Trigonal GaPI from first principles

GaPI was derived from GaBiI (P-3m1; itself made from YGaI by substitution) by replacing Bi by P.

The geometry is from PBE+D3(BJ) (VASP, 450 eV cutoff) under symmetry constraints.

Computing times, on virtual CPUs of a shared server
Method | k-points | One run
PBE+D3(BJ) (VASP) | 10×10×4 | 1.8 min on 1 CPU
One run is the wall time to compute the 6-atom cell from scratch, at fixed geometry with those k-points, plus any analysis of its bands, orbitals and charges, which differs between methods.

A machine-learned potential finds that this structure, once disturbed, distorts and gains at least 268 meV per atom. The density of states is a broadened average over interpolated bands, and can be 20% or more from the value at the Fermi level itself. The orbitals' densities at the program's own Fermi level add up to more than the PBE+D3(BJ) density of states. Two such values in three are over 10% too low, and some by half. In a related crystal, the density of states at E_F still moved on a denser k-mesh. The formation energy's elemental references include the I2 molecule and orthorhombic P.

The crystal is trigonal (P-3m1). Its primitive cell in extended XYZ format, in Å:
6
Lattice="3.9566 0 0 -1.9783 3.4265 0 0 0 10.681" pbc="T T T"
Ga 0 2.284 9.719
Ga 1.978 1.142 0.962
I 1.978 1.142 6.851
I 0 2.284 3.83
P 0 0 8.97
P 0 0 1.711

Formation energy (eV/atom): PBE+D3(BJ) gives −0.008
Volume per atom (Å³): PBE+D3(BJ) gives 24.13
Density of states at E_F (states/eV per atom): PBE+D3(BJ) gives 0.32

It has no band gap in PBE+D3(BJ), and the states at the Fermi level are mainly I p. Local-orbital rev-vdW-DF2 in the program CP2K disagrees on the volume per atom, giving 25.86 Å³.